Relaxed structures: BaScO2I

One point defect at a time was put into BaScO2I: O vacancy; I vacancy; Ba vacancy. The perfect cell has 30 atoms. Its lattice was held, and the atoms relaxed.

A neutral O vacancy in BaScO2I (Cmcm), 30-atom cell, relaxed in PBEsol:
29
Lattice="6.0432 0 -5.654 -3.0214 -6.8641 -5.6539 -3.0214 6.8641 -5.6539" pbc="T T T"
Sc -0.007 -0.588 -15.545
O -1.318 0.007 -14.116
O 1.32 0.001 -14.127
I -0.016 -3.322 -12.717
Sc -0.006 0.601 -12.718
O -4.728 0.005 -11.303
O -1.294 -0.016 -11.256
O 1.348 -0.004 -11.318
Sc 0.082 -0.656 -9.952
I 0.041 3.377 -9.952
Ba -0.004 -5.506 -9.874
I 2.987 -3.544 -9.876
Ba -3.037 1.382 -9.909
Ba 3.02 1.383 -9.917
O 1.245 0.019 -8.485
Ba -3.027 -1.406 -7.055
Ba 3.015 -1.354 -7.077
I -3.018 3.595 -7.123
Ba 0 5.497 -7.053
I -0.002 -3.378 -7.017
Sc 0.066 0.652 -7.007
O -1.318 0.002 -5.703
O 4.722 0.011 -5.652
O 1.324 -0.008 -5.645
Sc -0.021 -0.606 -4.237
I -0.015 3.282 -4.22
O -1.335 0.009 -2.844
O 1.302 -0.021 -2.83
Sc -0.004 0.588 -1.418

A neutral I vacancy in BaScO2I (Cmcm), 30-atom cell, relaxed in PBEsol:
29
Lattice="6.0432 0 -5.654 -3.0214 -6.8641 -5.6539 -3.0214 6.8641 -5.6539" pbc="T T T"
Sc 0.014 -0.582 -15.531
O -1.315 0.013 -14.126
O 1.337 0.021 -14.119
I 0.022 -3.298 -12.689
Sc 0.001 0.604 -12.716
O -4.71 -0.023 -11.307
O -1.319 0 -11.305
O 1.322 0.009 -11.301
Ba 0 -5.51 -9.894
Sc 0 -0.6 -9.894
Ba -3.015 1.347 -9.908
Ba 3.015 1.347 -9.881
I 0 3.311 -9.894
I 3.121 -3.551 -9.775
O -1.322 0.009 -8.488
O 1.319 0 -8.484
I -0.022 -3.298 -7.1
Ba -3.021 -1.364 -7.067
Ba 3.007 -1.347 -7.051
Sc -0.001 0.604 -7.073
Ba 0.015 5.517 -7.084
O -1.336 0.021 -5.67
O 1.316 0.013 -5.663
O 4.728 -0.027 -5.643
I -0.099 3.313 -4.36
Sc -0.014 -0.582 -4.258
O -1.333 -0.023 -2.828
O 1.315 -0.027 -2.838
Sc 0 0.543 -1.413

A neutral Ba vacancy in BaScO2I (Cmcm), 30-atom cell, relaxed in PBEsol:
29
Lattice="6.0432 0 -5.654 -3.0214 -6.8641 -5.6539 -3.0214 6.8641 -5.6539" pbc="T T T"
Sc -0.256 -0.564 -15.618
O -1.603 0.05 -14.215
O 0.987 -0.253 -14.091
Sc -0.247 0.41 -12.746
O -1.298 -0.602 -11.368
O -4.867 0.039 -11.259
O 0.964 0.789 -11.19
I 3.106 -3.507 -10.391
Ba 3.269 1.02 -10.322
Ba 0 -5.265 -9.894
Sc 0 -0.284 -9.894
I 0 3.516 -9.894
Ba -3.268 1.02 -9.467
I -3.106 -3.507 -9.398
O -0.964 0.789 -8.599
O 1.298 -0.602 -8.421
I 2.057 3.149 -7.821
Ba 3.26 -1.318 -7.154
I -3.021 3.577 -7.067
Sc 0.248 0.41 -7.042
Ba -0.239 5.546 -6.98
I 0.965 -3.715 -6.314
O -0.987 -0.253 -5.698
O 4.638 0.259 -5.741
O 1.604 0.05 -5.574
Sc 0.256 -0.564 -4.17
O -1.176 0.039 -2.875
O 1.405 0.259 -2.74
Sc 0 0.864 -1.413
